Trigonal Sr3ScCrO6 from first principles

The starting structure is that of Sr3ScNiO6 (R-3c), with Ni replaced by Cr.

Method
VASP relaxed the atoms and the lattice in PBE+U, with PBE PAW potentials (O, Sc_sv, Cr_pv, Sr_sv), a 520 eV cutoff, Gaussian smearing of 0.05 eV, U = 3.7 eV on Cr d and 4×4×4 k-points along the computed cell's own vectors. r2SCAN was run once at that geometry, with no U, from the same starting spins. Its potential for Cr has the 3p shell in the core. The spins are collinear and spin–orbit coupling is left out, so no moment has an orbital part. An atom's moment is the part within a sphere round it, so the atoms' moments needn't add up to the cell's. In a test, such moments on V to Ni lay typically 0.2 to 0.4 μB from measured ordered moments. In a test, a search of spin orders like the one below ended with antiparallel spins for three in four known antiferromagnets, and with parallel ones for seven in eight ferromagnets.

Computing times, on virtual CPUs of a shared Intel Xeon server
Method | k-points | Work | Runs | Total CPU time
PBE+U (VASP) | 4×4×4 | 1 cell of 22 atoms, relaxed | 4 | 91 min
r2SCAN (VASP) | 4×4×4 | 1 cell of 22 atoms, fixed geometry | 1 | 54 min
A total includes any relaxation, mostly from another method's geometry, and further runs for band edges, spin states, other properties or references, whose cells and meshes can differ.

The PBE+U formation energy is against the pure elements, each relaxed by the same method but with no U on Cr. It includes the fitted corrections of Wang et al. (2021) that the Materials Project uses: −0.687 eV for each O and −1.999 eV for each Cr. In a test on known compounds, such values lay typically 0.05 eV per atom from measured enthalpies, and over 0.18 in one case of ten. It doesn't show whether the crystal is stable against other compounds.

Structure
The crystal is trigonal (R-3c). Its 22-atom cell in fractional coordinates:
a, b, c = 6.754, 6.754, 6.754 Å; α, β, γ = 93.06°, 93.06°, 93.06°
O 0.2862 0.097 0.9653
O 0.097 0.9653 0.2862
O 0.9653 0.2862 0.097
O 0.5347 0.403 0.2138
O 0.403 0.2138 0.5347
O 0.2138 0.5347 0.403
O 0.7138 0.903 0.0347
O 0.903 0.0347 0.7138
O 0.0347 0.7138 0.903
O 0.4653 0.597 0.7862
O 0.7862 0.4653 0.597
O 0.597 0.7862 0.4653
Sc 0.25 0.25 0.25
Sc 0.75 0.75 0.75
Cr 0 0 0
Cr 0.5 0.5 0.5
Sr 0.8855 0.6145 0.25
Sr 0.25 0.8855 0.6145
Sr 0.75 0.1145 0.3855
Sr 0.1145 0.3855 0.75
Sr 0.6145 0.25 0.8855
Sr 0.3855 0.75 0.1145

Spin moments in μB, in the same order of atoms:
PBE+U: −0.01 −0.01 −0.01 0.01 0.01 0.01 −0.01 −0.01 −0.01 0.01 0.01 0.01 0.00 0.00 2.88 −2.88 0.00 0.00 0.00 0.00 0.00 0.00
r2SCAN: 0.00 0.00 0.00 0.00 0.00 0.00 0.00 0.00 0.00 0.00 0.00 0.00 0.00 0.00 2.80 −2.80 0.00 0.00 0.00 0.00 0.00 0.00

Results
Net spin moment of the 22-atom cell: PBE+U gives 0.00 μB, r2SCAN gives 0.00 μB
Formation energy: PBE+U gives −3.193 eV/atom
Volume: PBE+U gives 13.94 Å³ per atom

In PBE+U the state given has antiparallel spins that cancel, and a gap at the computed k-points. Its spins started with sizes of 4 μB on Cr. The crystal was first relaxed from a start with parallel spins, and one other pattern of signs was then tried at that geometry. That lay 4 meV per atom of Cr below the first state, so it was relaxed in its turn and is the one given. The first had parallel spins, with a net moment of 6.00 μB for this cell. So small a difference leaves the true order open. The relaxation kept the symmetry of the atoms and their starting spins. Any distortions of under 0.02 Å were then averaged out.